Zr2WNi (P4/mmm)

This crystal was built from Ti2WNi (P4/mmm) by replacing Ti by Zr.

r2SCAN: meta-GGA DFT (our DFT code), gave the structure
HSE06: hybrid DFT (our DFT code), relaxed for itself
PBEsol: plane-wave DFT (our DFT code), relaxed for itself
RPA@r2SCAN: random-phase approximation (VASP), at the r2SCAN geometry

Computing times, on virtual CPUs of a shared AMD EPYC server
Method | k-points | One run
r2SCAN (our DFT code) | 12×12×6 | 46 s on 1 CPU
PBEsol (our DFT code) | 12×12×6 | 33 s on 1 CPU
LAK (VASP) | 12×12×6 | not given
MS0 (VASP) | 12×12×6 | not given
HSEsol (our DFT code) | 10×10×5 | 30 s on 4 CPUs
HSE06 (our DFT code) | 10×10×5 | 29 s on 4 CPUs
RPA@r2SCAN (VASP) | n/a | not given
One run is the wall time to compute the 4-atom cell from scratch, at fixed geometry with those k-points, plus any analysis of its bands, orbitals and charges, which differs between methods. The RPA's time for a cell covers about twenty starts of its program, on the primitive cell and several k-meshes, which count as one run.

The properties listed below are for a state with no moment on Ni. The RPA's numerical error is about 5 meV per atom in a crystal with a clear gap and 15 in one without, or at times three times that, so it doesn't resolve smaller differences. Its formation energies count from magnetic elements whose own energies can be 0.1 to 0.2 eV per atom off. HSE06 tends to make a metal's bands too wide and its moments too large, so a GGA is often nearer to measurement. The density of states is a broadened average over interpolated bands, and can be 20% or more from the value at the Fermi level itself.

Property | Method and value
Formation energy (eV/atom) | r2SCAN gives −0.088, HSE06 gives −0.058, PBEsol gives −0.126, RPA@r2SCAN gives −0.098
Volume per atom (Å³) | r2SCAN gives 17.59, HSE06 gives 17.58, PBEsol gives 17.13
Bulk modulus (GPa) | HSE06 gives 152, PBEsol gives 158
Density of states at E_F (states/eV per atom) | r2SCAN gives 0.82, HSE06 gives 0.66, PBEsol gives 0.87
Shear modulus (GPa) | PBEsol gives 50
Debye temperature from elasticity (K) | PBEsol gives 286
Highest phonon at Γ (cm⁻¹) | r2SCAN gives 230, PBEsol gives 231

It has no band gap in r2SCAN, and the states at the Fermi level are mainly Zr d and W d. It has none in HSEsol or HSE06 either. The machine-learned potential SevenNet-l3i5 disagrees on the shear modulus, giving 26 GPa.

At 0 K, r2SCAN finds no imaginary vibration at the zone centre.

The crystal is tetragonal, P4/mmm (No. 123), with a = 3.300 Å, c = 6.460 Å. Its sites are Zr 2g (0, 0, 0.254); Ni 1d (1/2, 1/2, 1/2); W 1c (1/2, 1/2, 0).